Crystal record: Sn3CdO4 (P3m1)

This crystal was derived from Sn3GeO4 (Cm; itself made from SnO by substitution) by replacing Ge by Cd.

We optimised the atoms and lattice with plane-wave rev-vdW-DF2 in VASP, keeping the symmetry.

Computing times, on virtual CPUs of a shared server
Method | k-points | One run
rev-vdW-DF2 (VASP) | 9×9×1 | 3.1 min on 12 CPUs
One run is the wall time to compute the 16-atom cell from scratch, at fixed geometry with those k-points, plus any analysis of its bands, orbitals and charges, which differs between methods.

An atom moved by 1.3 Å as the cell relaxed, so its bonds may not be those that it was built with. The cell's proportions changed by 64% as it relaxed. A machine-learned potential finds that this structure, once disturbed, distorts and gains at least 49 meV per atom.

The crystal is trigonal, P3m1 (No. 156), with a = 3.825 Å, c = 23.351 Å. Its sites are O 1c (2/3, 1/3, 0.0224), 1c (2/3, 1/3, 0.2831), 1b (1/3, 2/3, 0.0889), 1a (0, 0, 0.3485), 1a (0, 0, 0.5119), 1a (0, 0, 0.7634), 1c (2/3, 1/3, 0.6154), 1b (1/3, 2/3, 0.8285); Cd 1c (2/3, 1/3, 0.5103), 1a (0, 0, 0.6135); Sn 1b (1/3, 2/3, 0.9942), 1a (0, 0, 0.2542), 1c (2/3, 1/3, 0.1160), 1c (2/3, 1/3, 0.3762), 1b (1/3, 2/3, 0.7341), 1a (0, 0, 0.8564). Cd has 4 O at 2.21 to 2.45 Å; Sn has 4 O at 2.17 to 2.31 Å.

Band gap (eV): rev-vdW-DF2 gives 0.79
Formation energy (eV/atom): rev-vdW-DF2 gives −1.229
Volume per atom (Å³): rev-vdW-DF2 gives 18.49
Harmonic-mean electron mass (m_e): rev-vdW-DF2 gives 0.408
Harmonic-mean hole mass (m_e): rev-vdW-DF2 gives 0.49

In rev-vdW-DF2 the gap is direct; the valence edge is mainly O p and Sn s; the conduction edge is mainly O p and Cd s. mBJ in the program VASP has no result, as it failed a test of convergence.